Relaxed structures: In4AlP4As

In In4AlP4As, every P atom was replaced by N or Sb. Each began in the structure of In4AlP4As, and the atoms and the lattice relaxed within its symmetry.

In4AlP4As (R3m), relaxed in r2SCAN (VASP):
{"group": "R3m", "cell": {"a": 4.139, "c": 50.814}, "sites": [["Al", "3a", 0, 0, 0.9998], ["As", "3a", 0, 0, 0.1505], ["In", "3a", 0, 0, 0.2022], ["In", "3a", 0, 0, 0.3969], ["In", "3a", 0, 0, 0.6029], ["In", "3a", 0, 0, 0.7977], ["P", "3a", 0, 0, 0.3463], ["P", "3a", 0, 0, 0.5527], ["P", "3a", 0, 0, 0.7475], ["P", "3a", 0, 0, 0.9534]]}

In4AlP4As (R3m), relaxed in SG4 (VASP):
{"group": "R3m", "cell": {"a": 4.117, "c": 50.518}, "sites": [["Al", "3a", 0, 0, 0], ["As", "3a", 0, 0, 0.8495], ["In", "3a", 0, 0, 0.2025], ["In", "3a", 0, 0, 0.397], ["In", "3a", 0, 0, 0.6032], ["In", "3a", 0, 0, 0.7977], ["P", "3a", 0, 0, 0.0466], ["P", "3a", 0, 0, 0.2526], ["P", "3a", 0, 0, 0.4472], ["P", "3a", 0, 0, 0.6538]]}

In4AlN4As (R3m), relaxed in PBEsol (VASP):
{"group": "R3m", "cell": {"a": 3.538, "c": 45.458}, "sites": [["Al", "3a", 0, 0, 0.0016], ["As", "3a", 0, 0, 0.8467], ["In", "3a", 0, 0, 0.2129], ["In", "3a", 0, 0, 0.3917], ["In", "3a", 0, 0, 0.6094], ["In", "3a", 0, 0, 0.7882], ["N", "3a", 0, 0, 0.0428], ["N", "3a", 0, 0, 0.2596], ["N", "3a", 0, 0, 0.4396], ["N", "3a", 0, 0, 0.6574]]}

In4AlN4As (R3m), relaxed in SG4 (VASP):
{"group": "R3m", "cell": {"a": 3.527, "c": 45.533}, "sites": [["Al", "3a", 0, 0, 0.0016], ["As", "3a", 0, 0, 0.8466], ["In", "3a", 0, 0, 0.2133], ["In", "3a", 0, 0, 0.3915], ["In", "3a", 0, 0, 0.6096], ["In", "3a", 0, 0, 0.788], ["N", "3a", 0, 0, 0.0427], ["N", "3a", 0, 0, 0.2597], ["N", "3a", 0, 0, 0.4394], ["N", "3a", 0, 0, 0.6575]]}

In4AlSb4As (R3m), relaxed in r2SCAN (VASP):
{"group": "R3m", "cell": {"a": 4.522, "c": 55.376}, "sites": [["Al", "3a", 0, 0, 0.0001], ["As", "3a", 0, 0, 0.1499], ["In", "3a", 0, 0, 0.1977], ["In", "3a", 0, 0, 0.3995], ["In", "3a", 0, 0, 0.6002], ["In", "3a", 0, 0, 0.8023], ["Sb", "3a", 0, 0, 0.3481], ["Sb", "3a", 0, 0, 0.5492], ["Sb", "3a", 0, 0, 0.751], ["Sb", "3a", 0, 0, 0.9519]]}

In4AlSb4As (R3m), relaxed in PBEsol (VASP):
{"group": "R3m", "cell": {"a": 4.501, "c": 55.125}, "sites": [["Al", "3a", 0, 0, 0.9998], ["As", "3a", 0, 0, 0.8503], ["In", "3a", 0, 0, 0.1976], ["In", "3a", 0, 0, 0.3998], ["In", "3a", 0, 0, 0.6005], ["In", "3a", 0, 0, 0.8024], ["Sb", "3a", 0, 0, 0.0482], ["Sb", "3a", 0, 0, 0.2489], ["Sb", "3a", 0, 0, 0.4508], ["Sb", "3a", 0, 0, 0.6518]]}

In4AlSb4As (R3m), relaxed in SG4 (VASP):
{"group": "R3m", "cell": {"a": 4.494, "c": 55.04}, "sites": [["Al", "3a", 0, 0, 0.9997], ["As", "3a", 0, 0, 0.8503], ["In", "3a", 0, 0, 0.1976], ["In", "3a", 0, 0, 0.3998], ["In", "3a", 0, 0, 0.6006], ["In", "3a", 0, 0, 0.8025], ["Sb", "3a", 0, 0, 0.0481], ["Sb", "3a", 0, 0, 0.2489], ["Sb", "3a", 0, 0, 0.4507], ["Sb", "3a", 0, 0, 0.6519]]}
